Hexagonal Rb3W2Cl9 from first principles

This crystal was built from Rb3Mo2Cl9 (P63/mmc) by replacing Mo by W.

Structure relaxed by r2SCAN in our DFT code. Also run on that structure: the hybrid PBE0 (VASP). Relaxed separately: PBEsol (our DFT code) and the machine-learned potential SevenNet-l3i5+D3(BJ).

Computing times, on virtual CPUs of a shared Intel Xeon (Granite Rapids) server
Method | k-points | One run
r2SCAN (our DFT code) | 4×4×1 | 2.1 min on 2 CPUs
PBEsol (our DFT code) | 4×4×1 | 3.8 min on 1 CPU
r2SCAN+rVV10 (our DFT code) | 4×4×1 | 55 s on 2 CPUs
PBE0 (VASP) | 2×2×1 | not given
SevenNet-l3i5+D3(BJ) | n/a | under 1 s on 1 CPU
One run is the wall time to compute the 28-atom cell from scratch, at fixed geometry with those k-points, plus any analysis of its bands, orbitals and charges, which differs between methods.

Spin-orbit coupling is left out of the properties listed below, though the crystal holds W.

Property | r2SCAN | PBE0 | PBEsol | SevenNet-l3i5+D3(BJ)
Band gap (eV) | 1.39 | 2.75 | 1.16 | n/a
Formation energy (eV/atom) | −1.584 | n/a | −1.406 | −1.453
Volume per atom (Å³) | 27.54 | n/a | 26.80 | 26.72
Bulk modulus (GPa) | 16 | n/a | 14 | 15
Harmonic-mean electron mass (m_e) | 7.638 | n/a | 5.756 | n/a
Harmonic-mean hole mass (m_e) | 1.79 | n/a | 1.60 | n/a
Shear modulus (GPa) | 9 | n/a | 7 | 6
Debye temperature from elasticity (K) | 161 | n/a | 148 | 138

In r2SCAN the gap is direct; the valence edge is mainly W d and Cl p; the conduction edge is mainly W d.

At 0 K, PBEsol finds it unstable, with imaginary vibration at the zone centre (down to 33i cm⁻¹).

data_Rb3W2Cl9
_symmetry_space_group_name_H-M 'P63/mmc'
_symmetry_Int_Tables_number 194
_cell_length_a 7.356
_cell_length_b 7.356
_cell_length_c 16.458
_cell_angle_alpha 90
_cell_angle_beta 90
_cell_angle_gamma 120
loop_
_atom_site_label
_atom_site_fract_x
_atom_site_fract_y
_atom_site_fract_z
Cl1 0.3534 0.1767 0.097
Cl2 0.0162 0.5081 0.25
Rb1 0 0 0.25
Rb2 0.3333 0.6667 0.0748
W1 0.6667 0.3333 0.1786